Crystal record: AgMnAsO4 (P-1)

The starting structure is that of AgMnPO4 (P-1), with P replaced by As.

Method
VASP relaxed the atoms and the lattice in PBE+U, with PBE PAW potentials (O, Mn_pv, As, Ag), a 520 eV cutoff, Gaussian smearing of 0.05 eV, U = 3.9 eV on Mn d and 4×4×3 k-points along the computed cell's own vectors. r2SCAN was run once at that geometry, with no U, from the same starting spins. The spins are collinear and spin–orbit coupling is left out, so no moment has an orbital part. An atom's moment is the part within a sphere round it, so the atoms' moments needn't add up to the cell's. In a test, such moments on V to Ni lay typically 0.2 to 0.4 μB from measured ordered moments. In a test, a search of spin orders like the one below ended with antiparallel spins for three in four known antiferromagnets, and with parallel ones for seven in eight ferromagnets.

Computing times, on virtual CPUs of a shared server
Method | k-points | Work | Runs | Total CPU time
PBE+U (VASP) | 4×4×3 | 1 cell of 28 atoms, relaxed | 6 | 7.6 h
r2SCAN (VASP) | 4×4×3 | 1 cell of 28 atoms, fixed geometry | 1 | 2.5 h
A total includes any relaxation, mostly from another method's geometry, and further runs for band edges, spin states, other properties or references, whose cells and meshes can differ.

The PBE+U formation energy is against the pure elements, each relaxed by the same method but with no U on Mn. It includes the fitted corrections of Wang et al. (2021) that the Materials Project uses: −0.687 eV for each O and −1.668 eV for each Mn. In a test on known compounds, such values lay typically 0.05 eV per atom from measured enthalpies, and over 0.18 in one case of ten. It doesn't show whether the crystal is stable against other compounds.

Results
Property | Method and value
Net spin moment of the 28-atom cell | PBE+U gives 0.00 μB, r2SCAN gives 0.00 μB
Formation energy | PBE+U gives −1.583 eV/atom
Volume | PBE+U gives 14.22 Å³ per atom

In PBE+U the state given has antiparallel spins that cancel, and a gap at the computed k-points. Its spins started with sizes of 5 μB on Mn. The crystal was first relaxed from a start with parallel spins, and two other patterns of signs were then tried at that geometry. The lower lay 6 meV per atom of Mn below the first state, so it was relaxed in its turn and is the one given. The first had parallel spins, with a net moment of 20.00 μB for this cell. So small a difference leaves the true order open. The relaxation kept the symmetry of the atoms and their starting spins. Any distortions of under 0.02 Å were then averaged out.

Structure
The crystal is triclinic (P-1). Its 28-atom cell in fractional coordinates:
a, b, c = 6.119, 6.878, 10.106 Å; α, β, γ = 76.34°, 79.84°, 76.2°
O 0.1197 0.151 0.4469
O 0.8803 0.849 0.5531
O 0.3529 0.2292 0.6431
O 0.6471 0.7708 0.3569
O 0.2168 0.5411 0.4078
O 0.7832 0.4589 0.5922
O 0.58 0.2064 0.394
O 0.42 0.7936 0.606
O 0.2191 0.9062 0.2082
O 0.7809 0.0938 0.7918
O 0.2264 0.1187 0.9281
O 0.7736 0.8813 0.0719
O 0.9005 0.2675 0.13
O 0.0995 0.7325 0.87
O 0.3706 0.2743 0.1243
O 0.6294 0.7257 0.8757
Mn 0.6601 0.0713 0.2152
Mn 0.3399 0.9287 0.7848
Mn 0.2209 0.8328 0.4316
Mn 0.7791 0.1672 0.5684
As 0.3059 0.2882 0.471
As 0.6941 0.7118 0.529
As 0.1805 0.1408 0.0957
As 0.8195 0.8592 0.9043
Ag 0.2788 0.6078 0.1373
Ag 0.7212 0.3922 0.8627
Ag 0.7985 0.533 0.23
Ag 0.2015 0.467 0.77

Spin moments in μB, in the same order of atoms:
PBE+U: 0.00 0.00 −0.02 0.02 0.01 −0.01 −0.01 0.01 0.01 −0.01 0.00 0.00 0.01 −0.01 0.01 −0.01 4.62 −4.62 4.62 −4.62 0.01 −0.01 0.00 0.00 0.00 0.00 0.00 0.00
r2SCAN: 0.00 0.00 −0.03 0.03 0.02 −0.02 −0.01 0.01 0.02 −0.02 −0.01 0.01 0.02 −0.02 0.03 −0.03 4.53 −4.53 4.55 −4.55 0.01 −0.01 0.01 −0.01 0.00 0.00 0.00 0.00